Crystal record: BaSrN2I (P-1)

BaSrN2I was derived from Sr2N2I (C2/c) by replacing 50% of the Sr by Ba in an ordered pattern.

The geometry is from r2SCAN (our DFT code, 500 eV cutoff) under symmetry constraints. Values from the hybrid HSE06 (our DFT code) and PBEsol (our DFT code) follow a separate relaxation.

Computing times, on virtual CPUs of a shared AMD EPYC server
Method | k-points | One run
r2SCAN (our DFT code) | 8×5×8 | 2.1 min on 2 CPUs
PBEsol (our DFT code) | 8×5×8 | 2.8 min on 1 CPU
mBEEF (VASP) | 8×5×8 | not given
r2SCAN+SOC (our DFT code) | 8×5×8 | 1.7 min on 8 CPUs
HSE06 (our DFT code) | 8×5×8 | 70 s on 12 CPUs
HISS (our DFT code) | 8×5×8 | 74 s on 12 CPUs
One run is the wall time to compute the 10-atom cell from scratch, at fixed geometry with those k-points, plus any analysis of its bands, orbitals and charges, which differs between methods.

The formation energy's elemental references include the I2 molecule. HSE06 tends to make a metal's bands too wide and its moments too large, so a GGA is often nearer to measurement. The density of states is a broadened average over interpolated bands, and can be 20% or more from the value at the Fermi level itself. The k-mesh alone can make changes of about 3% in the density of states, so its trend here is hardly resolved. A review of the runs doubts the band gap and density of states from HSE06 (our DFT code) and HISS (our DFT code), as a missing or small moment may come from starting with too little spin, or none.

data_BaSrN2I
_symmetry_space_group_name_H-M 'P-1'
_symmetry_Int_Tables_number 2
_cell_length_a 4.354
_cell_length_b 7.209
_cell_length_c 8.459
_cell_angle_alpha 99.61
_cell_angle_beta 104.61
_cell_angle_gamma 90.32
loop_
_atom_site_label
_atom_site_fract_x
_atom_site_fract_y
_atom_site_fract_z
N1 0.1318 0.4748 0.5449
N2 0.5924 0.0275 0.4578
Sr1 0.9531 0.1647 0.3296
Ba1 0.3613 0.6586 0.3038
I1 0.2827 0.2359 0.015

Property | r2SCAN | HSE06 | PBEsol
Formation energy (eV/atom) | −1.183 | −0.983 | −1.129
Volume per atom (Å³) | 25.30 | 25.28 | 24.16
Bulk modulus (GPa) | n/a | n/a | 40
Density of states within 0.4 eV of E_F (states/eV per atom) | 0.40 | 0.17 | 0.40
Shear modulus (GPa) | n/a | n/a | 20

It has no band gap in r2SCAN, and the states at the Fermi level are mainly N p. It has none in HSE06 or HISS either.

At 0 K, r2SCAN finds no imaginary vibration at the zone centre. Its r2SCAN energy of mixing from Sr2N2I and Ba2N2I in the C2/c structure is +14 meV/atom.